Relaxed structures: GaAl6N3P4

One point defect at a time was put into GaAl6N3P4: N vacancy (next to 3 Al and 1 Ga); Al vacancy (site 1 of 6); Ga-on-Al antisite (site 5 of 6). The perfect cell has 42 atoms. Its lattice was held, and the atoms relaxed.

A neutral N vacancy (next to 3 Al and 1 Ga) in GaAl6N3P4 (R3m), 42-atom cell, relaxed in r2SCAN:
41
Lattice="-5.3168 -3.0696 0 0 -6.1393 0 1.7723 1.0232 20.5995" pbc="T T T"
Ga -4.854 -2.803 0.392
N -3.538 -6.048 1.845
N -1.69 -3.109 1.845
Al -3.173 -1.832 2.209
Al -2.115 -4.902 2.381
Al 0.014 -2.45 2.381
P -3.534 -2.041 4.559
P -1.72 -5.119 4.664
P 0.024 -2 4.664
Al -3.493 -4.058 5.62
Al 0.056 -4.065 5.62
Al -1.798 -1.038 5.631
P -3.54 -4.087 7.968
P 0.007 -4.092 7.968
P -1.772 -1.023 7.976
Al -3.543 -6.135 8.959
Al -1.768 -3.071 8.959
Al 0.002 0.001 8.955
P -3.566 -6.153 11.304
P -1.794 -3.081 11.304
P -0.029 -0.017 11.301
Al -1.797 -5.126 12.307
Al -3.576 -2.065 12.299
Al -0.021 -2.063 12.307
N -1.804 -5.129 14.197
N -3.582 -2.068 14.19
N -0.027 -2.067 14.197
Al -1.814 -1.047 14.722
Al -3.58 -4.109 14.75
Al -0.032 -4.115 14.75
P -1.811 -1.046 17.041
P -3.589 -4.117 17.103
P -0.043 -4.12 17.103
Al -3.567 -6.181 18.088
Al -1.82 -3.069 18.088
Al -0.059 -0.034 18.107
N -0.264 -0.153 19.945
N -3.535 -6.052 19.969
N -1.692 -3.105 19.969
Ga -1.775 -5.106 20.429
Ga 0.007 -2.054 20.429

A neutral N vacancy (next to 3 Al and 1 Ga) in GaAl6N3P4 (R3m), 42-atom cell, relaxed in PBEsol:
41
Lattice="-5.3013 -3.0607 0 0 -6.1214 0 1.7671 1.0202 20.6364" pbc="T T T"
Ga -4.861 -2.806 0.409
N -3.526 -6.026 1.846
N -1.681 -3.101 1.846
Al -3.161 -1.825 2.197
Al -2.082 -4.901 2.377
Al 0.016 -2.413 2.377
P -3.534 -2.04 4.538
P -1.712 -5.11 4.668
P 0.02 -1.988 4.668
Al 0.06 -4.052 5.625
Al -3.479 -4.044 5.625
Al -1.807 -1.043 5.638
P -3.532 -4.077 7.975
P 0.005 -4.081 7.975
P -1.771 -1.023 7.982
Al -3.536 -6.118 8.977
Al -1.765 -3.064 8.977
Al -0.001 0 8.97
P -3.559 -6.137 11.323
P -1.793 -3.075 11.323
P -0.035 -0.02 11.316
Al -1.795 -5.113 12.334
Al -3.571 -2.062 12.326
Al -0.024 -2.059 12.334
N -1.799 -5.115 14.232
N -3.574 -2.063 14.224
N -0.028 -2.061 14.232
Al -1.808 -1.044 14.737
Al -3.569 -4.098 14.764
Al -0.032 -4.103 14.764
P -3.574 -4.106 17.121
P -0.041 -4.103 17.121
P -1.797 -1.037 17.064
Al -3.552 -6.164 18.14
Al -1.813 -3.055 18.14
Al -0.047 -0.027 18.158
N -3.528 -6.041 20.018
N -1.694 -3.096 20.018
N -0.238 -0.138 19.998
Ga -1.771 -5.093 20.478
Ga 0.005 -2.048 20.478

A neutral Al vacancy (site 1 of 6) in GaAl6N3P4 (R3m), 42-atom cell, spin-polarized, relaxed in r2SCAN:
41
Lattice="-5.3168 -3.0696 0 0 -6.1393 0 1.7723 1.0232 20.5995" pbc="T T T"
N -3.574 -6.122 1.835
N -1.772 -3.104 1.835
N 0.03 0.017 1.835
Al -1.773 -5.111 2.278
Al -3.549 -2.049 2.278
Al 0.004 -2.049 2.278
P -1.774 -5.121 4.665
P -3.538 -2.043 4.665
P -0.005 -2.045 4.665
Al -3.547 -4.092 5.644
Al 0 -4.095 5.644
Al -1.77 -1.022 5.659
P -3.551 -4.089 8.003
P 0 -4.1 8.003
P -1.766 -1.02 8.013
Al -3.547 -6.138 8.976
Al -1.772 -3.072 8.976
Al 0.002 0.001 9.004
P -3.545 -6.139 11.316
P -1.772 -3.07 11.316
P 0 0 11.354
Al -1.785 -5.109 12.341
Al 0 -2.061 12.341
Al -3.531 -2.039 12.341
N -1.796 -5.103 14.219
N 0 -2.073 14.219
N -3.521 -2.033 14.219
Al -3.549 -4.09 14.771
Al 0 -4.099 14.771
Al -1.767 -1.02 14.771
P 0.001 -4.441 17.105
P -1.472 -0.85 17.105
P 1.472 -0.849 17.105
Al -3.545 -6.139 18.034
Al -1.772 -3.07 18.034
N -3.545 -6.139 19.89
N -1.772 -3.07 19.89
N 0 0 20.132
Ga -1.697 -5.16 20.452
Ga 0 -1.959 20.452
Ga 1.697 0.98 20.453

A neutral Al vacancy (site 1 of 6) in GaAl6N3P4 (R3m), 42-atom cell, spin-polarized, relaxed in PBEsol:
41
Lattice="-5.3013 -3.0607 0 0 -6.1214 0 1.7671 1.0202 20.6364" pbc="T T T"
N -3.563 -6.105 1.819
N -1.767 -3.094 1.819
N 0.029 0.016 1.82
Al -1.768 -5.103 2.25
Al -3.532 -2.039 2.25
Al -0.002 -2.04 2.25
P -1.769 -5.108 4.647
P -3.525 -2.035 4.647
P -0.006 -2.039 4.647
Al -3.537 -4.079 5.651
Al 0 -4.084 5.651
Al -1.764 -1.018 5.672
P -3.543 -4.076 8.009
P 0 -4.091 8.009
P -1.759 -1.016 8.026
Al -3.538 -6.119 9.003
Al -1.767 -3.065 9.003
Al 0.004 0.002 9.041
P -3.535 -6.121 11.342
P -1.767 -3.062 11.342
P 0.001 0 11.392
Al -1.783 -5.092 12.392
Al 0 -2.059 12.392
Al -3.517 -2.031 12.391
N -1.794 -5.086 14.274
N 0 -2.071 14.274
N -3.507 -2.025 14.274
Al -3.539 -4.077 14.825
Al 0.001 -4.087 14.825
Al -1.761 -1.017 14.826
P 0.002 -4.483 17.16
P -1.422 -0.821 17.161
P 1.42 -0.818 17.16
Al -3.535 -6.12 18.046
Al -1.767 -3.062 18.046
N -3.535 -6.121 19.916
N -1.767 -3.061 19.916
N -0.001 0 20.149
Ga -1.699 -5.141 20.464
Ga 0 -1.961 20.464
Ga 1.698 0.98 20.464

A neutral Ga-on-Al antisite (site 5 of 6) in GaAl6N3P4 (R3m), 42-atom cell, relaxed in r2SCAN:
42
Lattice="-5.3168 -3.0696 0 0 -6.1393 0 1.7723 1.0232 20.5995" pbc="T T T"
N -3.545 -6.139 1.848
N -1.772 -3.07 1.848
N 0 0 1.848
Al -3.545 -8.185 2.349
Al -1.771 -5.116 2.349
Al 0 -2.047 2.349
P -1.778 -5.119 4.701
P -3.538 -2.05 4.701
P 0 -2.039 4.701
Al -3.544 -4.093 5.67
Ga 0 -4.093 5.658
Al -1.772 -1.023 5.67
P -3.545 -4.093 8.013
P 0 -4.093 8
P -1.772 -1.023 8.013
Al -3.548 -6.141 8.978
Al 0 -6.136 8.978
Al -1.769 -3.072 8.978
P -3.546 -6.14 11.322
P 0 -6.138 11.322
P -1.771 -3.07 11.322
Al -1.773 -5.117 12.312
Al -3.544 -2.047 12.312
Al 0 -2.046 12.312
N -3.544 -8.182 14.199
N -1.776 -5.118 14.199
N 0.003 -2.048 14.199
Al -3.545 -4.09 14.725
Al -0.003 -4.095 14.724
Al -1.769 -1.025 14.725
P -3.545 -4.093 17.065
P 0 -4.093 17.064
P -1.772 -1.023 17.065
Al -3.545 -6.139 18.048
Al -1.772 -3.07 18.047
Al 0 0 18.047
N -3.545 -6.139 19.935
N -1.772 -3.07 19.934
N 0 0 19.934
Ga -1.772 -5.116 20.492
Ga -3.544 -2.047 20.492
Ga 0 -2.046 20.492
